Computed properties of MgLaNi2Zn2 (P-3m1)

MgLaNi2Zn2 was built from MgLaAu2Zn2 (P-3m1) by replacing Au by Ni.

The geometry is from r2SCAN (our DFT code, 500 eV cutoff) under symmetry constraints. Values from the hybrid HSE06 (our DFT code), PBEsol (our DFT code) and the machine-learned potential SevenNet-0 follow a separate relaxation.

Computing times, on virtual CPUs of a shared AMD EPYC server
Method | k-points | One run
r2SCAN (our DFT code) | 10×10×6 | 61 s on 1 CPU
PBEsol (our DFT code) | 10×10×6 | 27 s on 1 CPU
rSCAN (VASP) | 10×10×6 | not given
HSE06 (our DFT code) | 8×8×5 | 48 s on 4 CPUs
SevenNet-0 | n/a | under 1 s on 1 CPU
One run is the wall time to compute the 6-atom cell from scratch, at fixed geometry with those k-points, plus any analysis of its bands, orbitals and charges, which differs between methods.

The properties listed below are for a state with no moment on Ni. HSE06 tends to make a metal's bands too wide and its moments too large, so a GGA is often nearer to measurement. The density of states is a broadened average over interpolated bands, and can be 20% or more from the value at the Fermi level itself.

data_MgLaNi2Zn2
_symmetry_space_group_name_H-M 'P-3m1'
_symmetry_Int_Tables_number 164
_cell_length_a 4.245
_cell_length_b 4.245
_cell_length_c 6.783
_cell_angle_alpha 90
_cell_angle_beta 90
_cell_angle_gamma 120
loop_
_atom_site_label
_atom_site_fract_x
_atom_site_fract_y
_atom_site_fract_z
Mg1 0 0 0.5
Zn1 0.6667 0.3333 0.3159
La1 0 0 0
Ni1 0.3333 0.6667 0.3103

Property | r2SCAN | HSE06 | PBEsol | SevenNet-0
Formation energy (eV/atom) | −0.278 | −0.286 | −0.270 | −0.299
Volume per atom (Å³) | 17.64 | 17.90 | 17.18 | 17.87
Bulk modulus (GPa) | n/a | 79 | 87 | 74
Density of states at E_F (states/eV per atom) | 0.45 | 0.33 | 0.48 | n/a
Shear modulus (GPa) | n/a | n/a | 34 | 19
Debye temperature from elasticity (K) | n/a | n/a | 294 | 221
Highest phonon at Γ (cm⁻¹) | 275 | 263 | 274 | 235

It has no band gap in r2SCAN. It has none in HSE06 either.

At 0 K, r2SCAN finds no imaginary vibration at the zone centre.